Computed properties of Au3Ag3In2 (P3m1)

The starting structure is that of Ag (P6_3/mmc), with 3/8 of the Ag replaced by Au and 1/4 of the Ag replaced by In in one ordered arrangement.

How was it computed?
The geometry is from PBEsol (our DFT code, 420 eV cutoff) under symmetry constraints. Values from the machine-learned potential PET-OMat-S follow a separate relaxation.

Computing times, on virtual CPUs of a shared AMD EPYC server
Method | k-points | One run
PBEsol (our DFT code) | 15×15×2 | 74 s on 1 CPU
r2SCAN (VASP) | 15×15×2 | not given
HLE17 (VASP) | 15×15×2 | not given
HSE06 (our DFT code) | 14×14×2 | 1.8 min on 12 CPUs
HISS (our DFT code) | 14×14×2 | 92 s on 12 CPUs
PET-OMat-S | n/a | under 1 s on 1 CPU
One run is the wall time to compute the 8-atom cell from scratch, at fixed geometry with those k-points, plus any analysis of its bands, orbitals and charges, which differs between methods.

The density of states is a broadened average over interpolated bands, and can be 20% or more from the value at the Fermi level itself.

Where are the atoms?
The crystal is trigonal (P3m1). Its primitive cell in POSCAR format:
Au3Ag3In2
1.0
1.475 -2.5549 0
-2.9501 0 0
0 0 -19.7803
Ag In Au
3 2 3
Direct
0.6667 0.3333 0.9409
0 0 0.8255
0 0 0.2926
0 0 0.58
0.6667 0.3333 0.4202
0.6667 0.3333 0.7076
0.6667 0.3333 0.1761
0 0 0.0572

What is known of its stability?
At 0 K, PBEsol finds a vibration that is very soft or unstable. In PBEsol it is unstable against its elements.

What does the calculation predict?
Property | Method and value
Formation energy (eV/atom) | PBEsol gives 0.038, PET-OMat-S gives 0.013
Volume per atom (Å³) | PBEsol gives 18.64, PET-OMat-S gives 19.88
Density of states at E_F (states/eV per atom) | PBEsol gives 0.34
Highest phonon at Γ (cm⁻¹) | PBEsol gives 168, PET-OMat-S gives 155

It has no band gap in PBEsol. It has none in HSE06 or HISS either. With 19×19×3 k-points in place of 15×15×2, PBEsol gives a density of states at E_F of 0.31 states/eV per atom.